Computed properties of Mo4Se5Te3 (P3m1)

The starting structure is that of MoSe2 (P6_3/mmc), with 3/8 of the Se replaced by Te in one ordered arrangement.

How was it computed?
PBE+D3(BJ): plane-wave DFT (GPAW), gave the structure
HSE06@PBE: hybrid DFT (GPAW), at the PBE+D3(BJ) geometry
PET-OMat-S+D3(BJ): machine-learned potential, relaxed for itself

Computing times, on virtual CPUs of a shared server
Method | k-points | One run
PBE+D3(BJ) (GPAW) | 9×9×1 | 3.1 min on 2 CPUs
SCAN (VASP) | 9×9×1 | not given
HSE06@PBE (GPAW) | 5×5×1 | 2.5 min on 4 CPUs
PET-OMat-S+D3(BJ) | n/a | under 1 s on 1 CPU
One run is the wall time to compute the 12-atom cell from scratch, at fixed geometry with those k-points, plus any analysis of its bands, orbitals and charges, which differs between methods.

Spin-orbit coupling is left out of the properties listed below, though the crystal holds Te.

Where are the atoms?
The crystal is trigonal (P3m1). Its primitive cell in POSCAR format:
Mo4Se5Te3
1.0
1.6767 -2.9042 0
1.6767 2.9042 0
0 0 26.088
Se Mo Te
5 4 3
Direct
0.6667 0.3333 0.6887
0.3333 0.6667 0.9417
0.3333 0.6667 0.3088
0.6667 0.3333 0.1947
0.3333 0.6667 0.4351
0.3333 0.6667 0.6262
0.6667 0.3333 0.8793
0.3333 0.6667 0.1323
0.6667 0.3333 0.3721
0.6667 0.3333 0.554
0.3333 0.6667 0.807
0.6667 0.3333 0.0601

What is known of its stability?
At 0 K, PET-OMat-S+D3(BJ) finds no imaginary vibration in a supercell of 48 atoms.

What does the calculation predict?
Property | PBE+D3(BJ) | HSE06@PBE | PET-OMat-S+D3(BJ)
Band gap (eV) | 0.40 | 0.84 | n/a
Formation energy (eV/atom) | −0.514 | n/a | −0.511
Volume per atom (Å³) | 21.17 | n/a | 21.28
Bulk modulus (GPa) | n/a | n/a | 50

In PBE+D3(BJ) the gap is indirect; the valence edge is mainly Mo d and Se p; the conduction edge is mainly Mo d.